Relaxed structures: VNbO4

In VNbO4, the spins of the V atoms were started parallel, alternating in sign from one plane of V to the next, or absent. The atoms, the lattice and the sizes of the moments relaxed in each state.

VNbO4 (I-4m2), spins ferromagnetic, relaxed in MS2 (GPAW):
{"group": "I-4m2", "cell": {"a": 3.891, "c": 9.649}, "sites": [["Nb", "2a", 0, 0, 0], ["O", "4e", 0, 0, 0.2072], ["O", "4f", 0, 0.5, 0.5344], ["V", "2d", 0, 0.5, 0.75]]}

VNbO4 (I-4m2), no spin, relaxed in MS2 (GPAW):
{"group": "I-4m2", "cell": {"a": 3.91, "c": 8.608}, "sites": [["Nb", "2a", 0, 0, 0], ["O", "4e", 0, 0, 0.2401], ["O", "4f", 0, 0.5, 0.5125], ["V", "2d", 0, 0.5, 0.75]]}
